NaTlZn2P2 (P-3m1)

NaTlZn2P2 was derived from RbTlZn2Sb2 (P-3m1) by replacing Sb by P, then replacing Rb by Na.

How was it computed?
The geometry is from PBEsol (VASP, 450 eV cutoff) under symmetry constraints. Values from the hybrid HSE06 (VASP), the machine-learned potential PET-OMat-S and r2SCAN (GPAW) follow a separate relaxation.

Computing times, on virtual CPUs of a shared Intel Xeon server
Method | k-points | One run
PBEsol (VASP) | 7×7×3 | not given
r2SCAN (GPAW) | 7×7×3 | 2.6 min on 2 CPUs
MS-B86bl (VASP) | 7×7×3 | not given
B3LYP (VASP) | 4×4×2 | not given
HSE06 (VASP) | 4×4×2 | not given
PET-OMat-S | n/a | under 1 s on 1 CPU
One run is the wall time to compute the 6-atom cell from scratch, at fixed geometry with those k-points, plus any analysis of its bands, orbitals and charges, which differs between methods. Semilocal runs correct the energies, forces and stresses of HSE06 (VASP) for a coarse k-mesh, and a single run's time leaves them out.

Spin-orbit coupling is left out of the properties listed below, though the crystal holds Tl. The formation energy's elemental references include orthorhombic P. The HSE06 k-mesh is coarse, which can put its gap about 0.05 eV off.

Where are the atoms?
The crystal is trigonal (P-3m1). Its primitive cell in POSCAR format:
NaTlZn2P2
1.0
3.9972 0 0
-1.9986 3.4617 0
0 0 9.267
Zn Na P Tl
2 1 2 1
Direct
0.3333 0.6667 0.2368
0.6667 0.3333 0.7632
0 0 0
0.3333 0.6667 0.7687
0.6667 0.3333 0.2313
0 0 0.5

What is known of its stability?
At 0 K, PBEsol finds no imaginary vibration at the zone centre.

What does the calculation predict?
Property | Method and value
Band gap (eV) | PBEsol gives 0.46, HSE06 gives 1.04, r2SCAN gives 0.63
Formation energy (eV/atom) | PBEsol gives −0.220, HSE06 gives −0.293, PET-OMat-S gives −0.269, r2SCAN gives −0.348
Volume per atom (Å³) | PBEsol gives 21.37, HSE06 gives 22.31, PET-OMat-S gives 22.73, r2SCAN gives 21.89
Bulk modulus (GPa) | PBEsol gives 47, PET-OMat-S gives 39, r2SCAN gives 47
Harmonic-mean electron mass (m_e) | PBEsol gives 0.310, r2SCAN gives 0.341
Harmonic-mean hole mass (m_e) | PBEsol gives 0.19, r2SCAN gives 0.23

In PBEsol the gap is indirect; the valence edge is mainly P p and Zn p; the conduction edge is mainly Tl p, P p and Zn p. The hybrid B3LYP in the program VASP disagrees on the band gap, giving 1.52 eV.